Relaxed structures: Ga2AlN2P

Films of Ga2AlN2P with (100) faces were cut to different thicknesses. Each has the bulk's composition, and bare surfaces. Indices refer to the conventional cell of the ordered crystal (Imm2). The in-plane lattice was held at the bulk's, and all atoms relaxed.

The (100) surface of Ga2AlN2P (Imm2), 5.1 Å film, relaxed in HSE06:
18
Lattice="10.1326 0 0 0 4.7916 0 0 0 16.3852" pbc="T T F"
P 0 1.156 6.069
N 3.375 1.344 6.608
N 6.757 1.344 6.608
Al 5.066 1.945 6.682
Ga 1.823 2.35 6.744
Ga 8.31 2.35 6.744
Ga 3.176 0.182 8.193
Ga 6.957 0.182 8.193
N 1.647 3.706 8.193
P 5.066 3.703 8.193
N 8.485 3.706 8.193
Al 0 4.676 8.193
Ga 1.823 2.35 9.641
Ga 8.31 2.35 9.641
Al 5.066 1.945 9.703
N 3.375 1.344 9.777
N 6.757 1.344 9.777
P 0 1.156 10.316

The (100) surface of Ga2AlN2P (Imm2), 5.1 Å film, relaxed in PBEsol:
18
Lattice="10.1434 0 0 0 4.7802 0 0 0 16.3852" pbc="T T F"
P 0 1.148 6.057
N 3.371 1.331 6.592
N 6.772 1.331 6.592
Al 5.072 1.934 6.687
Ga 1.817 2.343 6.747
Ga 8.326 2.343 6.747
Ga 3.174 0.188 8.193
Ga 6.97 0.188 8.193
N 1.648 3.706 8.193
P 5.072 3.707 8.193
N 8.495 3.706 8.193
Al 0 4.687 8.193
Ga 1.817 2.343 9.638
Ga 8.326 2.343 9.638
Al 5.072 1.934 9.698
N 3.371 1.331 9.793
N 6.772 1.331 9.793
P 0 1.148 10.328

The (100) surface of Ga2AlN2P (Imm2), 5.1 Å film, relaxed in r2SCAN:
18
Lattice="10.139 0 0 0 4.7877 0 0 0 16.3852" pbc="T T F"
P 0 1.158 6.068
N 3.378 1.341 6.606
N 6.761 1.341 6.606
Al 5.07 1.949 6.675
Ga 1.822 2.345 6.742
Ga 8.317 2.345 6.742
Ga 3.181 0.18 8.193
Ga 6.958 0.18 8.193
N 1.648 3.706 8.193
P 5.07 3.702 8.193
N 8.491 3.706 8.193
Al 0 4.675 8.193
Ga 1.822 2.345 9.643
Ga 8.317 2.345 9.643
Al 5.07 1.949 9.71
N 3.378 1.341 9.78
N 6.761 1.341 9.78
P 0 1.158 10.317

The (100) surface of Ga2AlN2P (Imm2), 6.8 Å film, relaxed in HSE06:
24
Lattice="10.1326 0 0 0 4.7916 0 0 0 18.0778" pbc="T T F"
P 0 1.193 5.94
N 3.385 1.33 6.703
N 6.748 1.33 6.703
Al 5.066 1.935 6.802
Ga 1.813 2.308 6.795
Ga 8.319 2.308 6.795
Al 0 4.589 7.938
N 1.673 3.692 8.141
N 8.46 3.692 8.141
Ga 3.186 0.161 8.202
Ga 6.946 0.161 8.202
P 5.066 3.655 8.285
P 0 1.259 9.793
N 3.394 1.296 9.937
N 6.739 1.296 9.937
Ga 1.88 2.557 9.876
Ga 8.252 2.557 9.876
Al 5.066 2.193 10.139
Al 0 4.331 11.276
Ga 3.253 4.704 11.283
Ga 6.88 4.704 11.283
N 1.681 3.726 11.374
N 8.451 3.726 11.374
P 5.066 3.588 12.138

The (100) surface of Ga2AlN2P (Imm2), 6.8 Å film, relaxed in PBEsol:
24
Lattice="10.1434 0 0 0 4.7802 0 0 0 18.0778" pbc="T T F"
P 0 1.186 5.943
N 3.381 1.316 6.681
N 6.763 1.316 6.681
Al 5.072 1.925 6.794
Ga 1.81 2.3 6.806
Ga 8.334 2.3 6.806
Al 0 4.589 7.95
Ga 3.189 0.165 8.199
Ga 6.954 0.165 8.199
N 1.676 3.687 8.153
N 8.468 3.687 8.153
P 5.072 3.656 8.268
P 0 1.266 9.81
N 3.396 1.297 9.925
N 6.747 1.297 9.925
Ga 1.882 2.555 9.878
Ga 8.261 2.555 9.878
Al 5.072 2.199 10.128
Al 0 4.315 11.283
Ga 3.262 4.69 11.271
Ga 6.881 4.69 11.271
N 1.691 3.706 11.397
N 8.452 3.706 11.397
P 5.072 3.576 12.134

The (100) surface of Ga2AlN2P (Imm2), 6.8 Å film, relaxed in r2SCAN:
24
Lattice="10.139 0 0 0 4.7877 0 0 0 18.0778" pbc="T T F"
P 0 1.195 5.948
N 3.386 1.326 6.697
N 6.753 1.326 6.697
Al 5.07 1.936 6.788
Ga 1.814 2.306 6.795
Ga 8.325 2.306 6.795
Al 0 4.59 7.945
N 1.673 3.69 8.144
N 8.466 3.69 8.144
Ga 3.192 0.157 8.198
Ga 6.947 0.157 8.198
P 5.07 3.653 8.272
P 0 1.26 9.806
N 3.397 1.296 9.933
N 6.742 1.296 9.933
Ga 1.877 2.551 9.879
Ga 8.262 2.551 9.879
Al 5.07 2.196 10.133
Al 0 4.33 11.289
Ga 3.255 4.7 11.283
Ga 6.884 4.7 11.283
N 1.683 3.72 11.38
N 8.456 3.72 11.38
P 5.07 3.589 12.13

The (100) surface of Ga2AlN2P (Imm2), 8.5 Å film, relaxed in HSE06:
30
Lattice="10.1326 0 0 0 4.7916 0 0 0 19.7704" pbc="T T F"
P 0 1.181 5.992
N 3.371 1.308 6.691
N 6.762 1.308 6.691
Al 5.066 1.892 6.711
Ga 1.816 2.299 6.83
Ga 8.317 2.299 6.83
Al 0 4.597 8.008
P 5.066 3.658 8.128
Ga 3.175 0.157 8.228
Ga 6.957 0.157 8.228
N 1.661 3.681 8.203
N 8.472 3.681 8.203
P 0 1.201 9.885
N 3.336 1.277 9.885
N 6.797 1.277 9.885
Al 5.066 2.105 9.885
Ga 1.844 2.596 9.885
Ga 8.289 2.596 9.885
Ga 3.175 0.157 11.543
Ga 6.957 0.157 11.543
N 1.661 3.681 11.567
P 5.066 3.658 11.642
N 8.472 3.681 11.567
Al 0 4.597 11.762
Ga 1.816 2.299 12.941
Ga 8.317 2.299 12.941
N 3.371 1.308 13.079
N 6.762 1.308 13.079
Al 5.066 1.892 13.06
P 0 1.181 13.778

The (100) surface of Ga2AlN2P (Imm2), 8.5 Å film, relaxed in PBEsol:
30
Lattice="10.1434 0 0 0 4.7802 0 0 0 19.7704" pbc="T T F"
P 0 1.177 5.979
N 3.367 1.293 6.677
N 6.776 1.293 6.677
Al 5.072 1.881 6.715
Ga 1.811 2.287 6.837
Ga 8.333 2.287 6.837
Al 0 4.598 8.003
P 5.072 3.66 8.128
Ga 3.175 0.159 8.23
Ga 6.968 0.159 8.23
N 1.662 3.677 8.206
N 8.481 3.677 8.206
P 0 1.203 9.885
N 3.334 1.278 9.885
N 6.81 1.278 9.885
Al 5.072 2.1 9.885
Ga 1.84 2.593 9.885
Ga 8.303 2.593 9.885
Ga 3.175 0.159 11.54
Ga 6.968 0.159 11.54
N 1.662 3.677 11.565
P 5.072 3.66 11.643
N 8.481 3.677 11.565
Al 0 4.598 11.767
Ga 1.811 2.287 12.933
Ga 8.333 2.287 12.933
N 3.367 1.293 13.093
N 6.776 1.293 13.093
Al 5.072 1.881 13.055
P 0 1.177 13.791

The (100) surface of Ga2AlN2P (Imm2), 8.5 Å film, relaxed in r2SCAN:
30
Lattice="10.139 0 0 0 4.7877 0 0 0 19.7704" pbc="T T F"
P 0 1.183 5.992
N 3.373 1.304 6.687
N 6.766 1.304 6.687
Al 5.07 1.894 6.701
Ga 1.816 2.294 6.827
Ga 8.323 2.294 6.827
Al 0 4.597 8.007
P 5.07 3.658 8.124
Ga 3.18 0.154 8.226
Ga 6.959 0.154 8.226
N 1.661 3.679 8.203
N 8.478 3.679 8.203
P 0 1.201 9.885
N 3.34 1.277 9.885
N 6.799 1.277 9.885
Al 5.07 2.11 9.885
Ga 1.84 2.589 9.885
Ga 8.299 2.589 9.885
Ga 3.18 0.154 11.544
Ga 6.959 0.154 11.544
N 1.661 3.679 11.567
P 5.07 3.658 11.646
N 8.478 3.679 11.567
Al 0 4.597 11.763
Ga 1.816 2.294 12.944
Ga 8.323 2.294 12.944
N 3.373 1.304 13.083
N 6.766 1.304 13.083
Al 5.07 1.894 13.069
P 0 1.183 13.779

The (100) surface of Ga2AlN2P (Imm2), 10.2 Å film, relaxed in HSE06:
36
Lattice="10.1326 0 0 0 4.7916 0 0 0 21.4629" pbc="T T F"
P 0 1.184 5.95
N 3.371 1.298 6.728
N 6.762 1.298 6.728
Al 5.066 1.88 6.738
Ga 1.81 2.285 6.835
Ga 8.323 2.285 6.835
Al 0 4.583 7.96
P 5.066 3.65 8.144
N 1.661 3.671 8.201
N 8.472 3.671 8.201
Ga 3.172 0.14 8.25
Ga 6.961 0.14 8.25
P 0 1.217 9.798
N 3.35 1.275 9.925
N 6.782 1.275 9.925
Al 5.066 2.11 9.91
Ga 1.865 2.587 9.905
Ga 8.267 2.587 9.905
N 1.716 3.67 11.538
N 8.417 3.67 11.538
Ga 3.201 0.191 11.557
Ga 6.931 0.191 11.557
Al 0 4.506 11.553
P 5.066 3.613 11.665
Ga 1.894 2.535 13.213
Ga 8.238 2.535 13.213
P 0 1.254 13.319
N 3.406 1.276 13.262
N 6.727 1.276 13.262
Al 5.066 2.187 13.503
Ga 3.256 4.681 14.628
Ga 6.876 4.681 14.628
N 1.696 3.694 14.735
N 8.437 3.694 14.735
Al 0 4.275 14.725
P 5.066 3.58 15.513

The (100) surface of Ga2AlN2P (Imm2), 10.2 Å film, relaxed in PBEsol:
36
Lattice="10.1434 0 0 0 4.7802 0 0 0 21.4629" pbc="T T F"
P 0 1.177 5.947
N 3.365 1.284 6.713
N 6.778 1.284 6.713
Al 5.072 1.865 6.735
Ga 1.804 2.274 6.846
Ga 8.339 2.274 6.846
Al 0 4.584 7.966
P 5.072 3.652 8.129
N 1.661 3.665 8.21
N 8.483 3.665 8.21
Ga 3.172 0.14 8.252
Ga 6.972 0.14 8.252
P 0 1.221 9.812
N 3.349 1.274 9.919
N 6.794 1.274 9.919
Al 5.072 2.106 9.895
Ga 1.864 2.583 9.909
Ga 8.279 2.583 9.909
N 1.723 3.664 11.544
N 8.421 3.664 11.544
Ga 3.207 0.193 11.553
Ga 6.936 0.193 11.553
Al 0 4.496 11.568
P 5.072 3.611 11.651
Ga 1.9 2.53 13.211
Ga 8.244 2.53 13.211
P 0 1.262 13.334
N 3.411 1.275 13.253
N 6.733 1.275 13.253
Al 5.072 2.193 13.497
Ga 3.268 4.664 14.617
Ga 6.876 4.664 14.617
N 1.707 3.674 14.75
N 8.437 3.674 14.75
Al 0 4.256 14.728
P 5.072 3.567 15.516

The (100) surface of Ga2AlN2P (Imm2), 10.2 Å film, relaxed in r2SCAN:
36
Lattice="10.139 0 0 0 4.7877 0 0 0 21.4629" pbc="T T F"
P 0 1.186 5.953
N 3.372 1.295 6.722
N 6.767 1.295 6.722
Al 5.07 1.881 6.725
Ga 1.81 2.282 6.831
Ga 8.329 2.282 6.831
Al 0 4.583 7.962
P 5.07 3.648 8.135
Ga 3.177 0.136 8.247
Ga 6.962 0.136 8.247
N 1.661 3.669 8.201
N 8.479 3.669 8.201
P 0 1.218 9.803
N 3.354 1.274 9.922
N 6.785 1.274 9.922
Al 5.07 2.114 9.905
Ga 1.862 2.581 9.907
Ga 8.277 2.581 9.907
N 1.715 3.668 11.541
N 8.424 3.668 11.541
Ga 3.207 0.187 11.556
Ga 6.932 0.187 11.556
Al 0 4.508 11.558
P 5.07 3.612 11.66
Ga 1.892 2.53 13.216
Ga 8.247 2.53 13.216
P 0 1.254 13.328
N 3.409 1.275 13.262
N 6.73 1.275 13.262
Al 5.07 2.189 13.501
Ga 3.259 4.675 14.631
Ga 6.88 4.675 14.631
N 1.697 3.688 14.741
N 8.442 3.688 14.741
Al 0 4.275 14.738
P 5.07 3.58 15.51
